Relaxed structures: Ga3AlSb4

In Ga3AlSb4, one Ga atom in 12 (site 1 of 3) was replaced by Ti or Sn. All runs used one cell of 32 atoms, in which the atoms and the lattice relaxed.

Ga3AlSb4 (R3m), relaxed in r2SCAN (VASP):
{"group": "R3m", "cell": {"a": 4.349, "c": 42.539}, "sites": [["Al", "3a", 0, 0, 0.2501], ["Ga", "3a", 0, 0, 0.0003], ["Ga", "3a", 0, 0, 0.4997], ["Ga", "3a", 0, 0, 0.7501], ["Sb", "3a", 0, 0, 0.1872], ["Sb", "3a", 0, 0, 0.4373], ["Sb", "3a", 0, 0, 0.6876], ["Sb", "3a", 0, 0, 0.9377]]}

Ti substituting for Ga (site 1 of 3) in Ga3AlSb4 (R3m), 1 in 12, spin-polarized, relaxed in r2SCAN (VASP):
{"group": "R3m", "cell": {"a": 8.713, "c": 42.715}, "sites": [["Al", "3a", 0, 0, 0.2502], ["Al", "9b", 0.0032, 0.5016, 0.2495], ["Ga", "3a", 0, 0, 0.4995], ["Ga", "3a", 0, 0, 0.7501], ["Ga", "9b", 0.0007, 0.5004, 0.0006], ["Ga", "9b", 0.1669, 0.3337, 0.8332], ["Ga", "9b", 0.1672, 0.3343, 0.0839], ["Sb", "3a", 0, 0, 0.1874], ["Sb", "3a", 0, 0, 0.4377], ["Sb", "3a", 0, 0, 0.6878], ["Sb", "3a", 0, 0, 0.9351], ["Sb", "9b", 0.0001, 0.5001, 0.9379], ["Sb", "9b", 0.0003, 0.5001, 0.4376], ["Sb", "9b", 0.0013, 0.5007, 0.1869], ["Sb", "9b", 0.167, 0.334, 0.0216], ["Ti", "3a", 0, 0, 0.9986]]}

Ti substituting for Ga (site 1 of 3) in Ga3AlSb4 (R3m), 1 in 12, spin-polarized, relaxed in PBE (VASP):
{"group": "R3m", "cell": {"a": 8.815, "c": 43.168}, "sites": [["Al", "3a", 0, 0, 0.7499], ["Al", "9b", 0.1684, 0.3367, 0.0837], ["Ga", "3a", 0, 0, 0.25], ["Ga", "3a", 0, 0, 0.5002], ["Ga", "9b", 0.0004, 0.5002, 0.2494], ["Ga", "9b", 0.0005, 0.5002, 0.5], ["Ga", "9b", 0.1671, 0.3341, 0.3329], ["Sb", "3a", 0, 0, 0.0646], ["Sb", "3a", 0, 0, 0.3124], ["Sb", "3a", 0, 0, 0.5623], ["Sb", "3a", 0, 0, 0.8125], ["Sb", "9b", 0.1669, 0.3337, 0.3957], ["Sb", "9b", 0.167, 0.334, 0.8957], ["Sb", "9b", 0.1671, 0.3343, 0.1462], ["Sb", "9b", 0.1676, 0.3352, 0.6452], ["Ti", "3a", 0, 0, 0.0015]]}

Sn substituting for Ga (site 1 of 3) in Ga3AlSb4 (R3m), 1 in 12, relaxed in r2SCAN (VASP):
{"group": "R3m", "cell": {"a": 8.777, "c": 42.749}, "sites": [["Al", "3a", 0, 0, 0.7505], ["Al", "9b", 0.1688, 0.3376, 0.0842], ["Ga", "3a", 0, 0, 0.2493], ["Ga", "3a", 0, 0, 0.4998], ["Ga", "9b", 0.0002, 0.5001, 0.5002], ["Ga", "9b", 0.0012, 0.5006, 0.2483], ["Ga", "9b", 0.0042, 0.5021, 0.0003], ["Sb", "3a", 0, 0, 0.066], ["Sb", "3a", 0, 0, 0.3119], ["Sb", "3a", 0, 0, 0.5618], ["Sb", "3a", 0, 0, 0.8132], ["Sb", "9b", 0.0186, 0.5093, 0.3109], ["Sb", "9b", 0.1667, 0.3335, 0.1466], ["Sb", "9b", 0.167, 0.334, 0.896], ["Sb", "9b", 0.167, 0.334, 0.3961], ["Sn", "3a", 0, 0, 0.9993]]}

Sn substituting for Ga (site 1 of 3) in Ga3AlSb4 (R3m), 1 in 12, relaxed in PBE (VASP):
{"group": "R3m", "cell": {"a": 8.88, "c": 43.235}, "sites": [["Al", "3a", 0, 0, 0.2495], ["Al", "9b", 0.0044, 0.5022, 0.2492], ["Ga", "3a", 0, 0, 0.5002], ["Ga", "3a", 0, 0, 0.7508], ["Ga", "9b", 0.1668, 0.3336, 0.8333], ["Ga", "9b", 0.167, 0.334, 0.085], ["Ga", "9b", 0.169, 0.338, 0.3328], ["Sb", "3a", 0, 0, 0.187], ["Sb", "3a", 0, 0, 0.4381], ["Sb", "3a", 0, 0, 0.6882], ["Sb", "3a", 0, 0, 0.9339], ["Sb", "9b", 0.0002, 0.5001, 0.1869], ["Sb", "9b", 0.0007, 0.5004, 0.937], ["Sb", "9b", 0.0007, 0.5004, 0.4374], ["Sb", "9b", 0.1757, 0.3514, 0.0223], ["Sn", "3a", 0, 0, 0.0005]]}
